Relaxed structures: Ag4NiIn3

Biaxial strain was applied to Ag4NiIn3 in the (100) plane. Positive strain is tensile. Indices refer to the conventional cell of the ordered crystal (P2/m). The atoms and the rest of the lattice relaxed, so that the only stress is the imposed one.

Ag4NiIn3 (P2/m), unstable to distortion according to a learned potential, relaxed in r2SCAN (VASP):
{"group": "P2/m", "cell": {"a": 4.699, "b": 3.379, "c": 9.39, "beta": 97.73}, "sites": [["Ag", "1e", 0.5, 0.5, 0], ["Ag", "1h", 0.5, 0.5, 0.5], ["Ag", "2m", 0.4146, 0, 0.2524], ["In", "1a", 0, 0, 0], ["In", "2n", 0.0782, 0.5, 0.7107], ["Ni", "1c", 0, 0, 0.5]]}

Ag4NiIn3 (P2/m), unstable to distortion according to a learned potential, relaxed in PBEsol (VASP):
{"group": "P2/m", "cell": {"a": 4.629, "b": 3.354, "c": 9.3, "beta": 97.44}, "sites": [["Ag", "1e", 0.5, 0.5, 0], ["Ag", "1h", 0.5, 0.5, 0.5], ["Ag", "2m", 0.4173, 0, 0.252], ["In", "1a", 0, 0, 0], ["In", "2n", 0.0762, 0.5, 0.7116], ["Ni", "1c", 0, 0, 0.5]]}

Ag4NiIn3 (P2/m), +1% biaxial strain in the (100) plane, relaxed in r2SCAN (VASP):
{"group": "P2/m", "cell": {"a": 4.655, "b": 3.419, "c": 9.491, "beta": 98.73}, "sites": [["Ag", "1e", 0.5, 0.5, 0], ["Ag", "1h", 0.5, 0.5, 0.5], ["Ag", "2m", 0.4237, 0, 0.2529], ["In", "1a", 0, 0, 0], ["In", "2n", 0.07, 0.5, 0.7088], ["Ni", "1c", 0, 0, 0.5]]}

Ag4NiIn3 (P2/m), +1% biaxial strain in the (100) plane, relaxed in PBEsol (VASP):
{"group": "P2/m", "cell": {"a": 4.588, "b": 3.388, "c": 9.393, "beta": 98.21}, "sites": [["Ag", "1e", 0.5, 0.5, 0], ["Ag", "1h", 0.5, 0.5, 0.5], ["Ag", "2m", 0.4269, 0, 0.2521], ["In", "1a", 0, 0, 0], ["In", "2n", 0.0671, 0.5, 0.7098], ["Ni", "1c", 0, 0, 0.5]]}

Ag4NiIn3 (P2/m), +2% biaxial strain in the (100) plane, relaxed in r2SCAN (VASP):
{"group": "P2/m", "cell": {"a": 4.624, "b": 3.453, "c": 9.588, "beta": 99.66}, "sites": [["Ag", "1e", 0.5, 0.5, 0], ["Ag", "1h", 0.5, 0.5, 0.5], ["Ag", "2m", 0.4278, 0, 0.2541], ["In", "1a", 0, 0, 0], ["In", "2n", 0.0666, 0.5, 0.7074], ["Ni", "1c", 0, 0, 0.5]]}

Ag4NiIn3 (P2/m), +2% biaxial strain in the (100) plane, relaxed in PBEsol (VASP):
{"group": "P2/m", "cell": {"a": 4.552, "b": 3.422, "c": 9.487, "beta": 98.7}, "sites": [["Ag", "1e", 0.5, 0.5, 0], ["Ag", "1h", 0.5, 0.5, 0.5], ["Ag", "2m", 0.4311, 0, 0.2526], ["In", "1a", 0, 0, 0], ["In", "2n", 0.0632, 0.5, 0.7082], ["Ni", "1c", 0, 0, 0.5]]}

Ag4NiIn3 (P2/m), +3% biaxial strain in the (100) plane, relaxed in r2SCAN (VASP):
{"group": "P2/m", "cell": {"a": 4.597, "b": 3.487, "c": 9.687, "beta": 100.72}, "sites": [["Ag", "1e", 0.5, 0.5, 0], ["Ag", "1h", 0.5, 0.5, 0.5], ["Ag", "2m", 0.4293, 0, 0.256], ["In", "1a", 0, 0, 0], ["In", "2n", 0.0659, 0.5, 0.7065], ["Ni", "1c", 0, 0, 0.5]]}

Ag4NiIn3 (P2/m), +3% biaxial strain in the (100) plane, relaxed in PBEsol (VASP):
{"group": "P2/m", "cell": {"a": 4.521, "b": 3.455, "c": 9.582, "beta": 99.56}, "sites": [["Ag", "1e", 0.5, 0.5, 0], ["Ag", "1h", 0.5, 0.5, 0.5], ["Ag", "2m", 0.4328, 0, 0.2539], ["In", "1a", 0, 0, 0], ["In", "2n", 0.062, 0.5, 0.7071], ["Ni", "1c", 0, 0, 0.5]]}

Ag4NiIn3 (P2/m), +3% biaxial strain in the (100) plane, other dimensions held, relaxed in r2SCAN (VASP):
{"group": "P2/m", "cell": {"a": 4.7, "b": 3.487, "c": 9.677, "beta": 98.04}, "sites": [["Ag", "1e", 0.5, 0.5, 0], ["Ag", "1h", 0.5, 0.5, 0.5], ["Ag", "2m", 0.4174, 0, 0.2537], ["In", "1a", 0, 0, 0], ["In", "2n", 0.0744, 0.5, 0.7047], ["Ni", "1c", 0, 0, 0.5]]}

Ag4NiIn3 (P2/m), +3% biaxial strain in the (100) plane, other dimensions held, relaxed in PBEsol (VASP):
{"group": "P2/m", "cell": {"a": 4.631, "b": 3.455, "c": 9.578, "beta": 97.62}, "sites": [["Ag", "1e", 0.5, 0.5, 0], ["Ag", "1h", 0.5, 0.5, 0.5], ["Ag", "2m", 0.4234, 0, 0.2527], ["In", "1a", 0, 0, 0], ["In", "2n", 0.0694, 0.5, 0.7061], ["Ni", "1c", 0, 0, 0.5]]}
